Computed properties of Ti4RuPd (P4/mmm)

The starting structure is a calculated one from the Alexandria database (agm005932313).

We optimised the atoms and lattice with plane-wave r2SCAN in VASP, keeping the symmetry. For comparison we relaxed it with PBEsol (VASP) and the machine-learned potential MACE-MPA-0.

Computing times, on virtual CPUs of a shared Intel Xeon server
Method | k-points | One run
r2SCAN (VASP) | 13×13×4 | 2.4 min on 2 CPUs
PBEsol (VASP) | 13×13×4 | 1.9 min on 1 CPU
OFR2 (VASP) | 13×13×4 | 2.4 min on 1 CPU
MACE-MPA-0 | n/a | under 1 s on 1 CPU
One run is the wall time to compute the 6-atom cell from scratch, at fixed geometry with those k-points, plus any analysis of its bands, orbitals and charges, which differs between methods.

The density of states is a broadened average over interpolated bands, and can be 20% or more from the value at the Fermi level itself.

data_Ti4RuPd
_symmetry_space_group_name_H-M 'P4/mmm'
_symmetry_Int_Tables_number 123
_cell_length_a 3.081
_cell_length_b 3.081
_cell_length_c 9.817
_cell_angle_alpha 90
_cell_angle_beta 90
_cell_angle_gamma 90
loop_
_atom_site_label
_atom_site_fract_x
_atom_site_fract_y
_atom_site_fract_z
Ti1 0 0 0.3329
Ti2 0.5 0.5 0.1547
Ru1 0 0 0
Pd1 0.5 0.5 0.5

Property | r2SCAN | PBEsol | MACE-MPA-0
Formation energy (eV/atom) | −0.523 | −0.495 | −0.491
Volume per atom (Å³) | 15.53 | 15.07 | 15.65
Bulk modulus (GPa) | n/a | 167 | 168
Density of states at E_F (states/eV per atom) | 0.65 | 0.67 | n/a
Shear modulus (GPa) | n/a | 82 | 65
Debye temperature from elasticity (K) | n/a | 450 | 404
Highest phonon at Γ (cm⁻¹) | n/a | 331 | 317

It has no band gap in r2SCAN, and the states at the Fermi level are mainly Ti d.

At 0 K, PBEsol finds no imaginary vibration at the zone centre.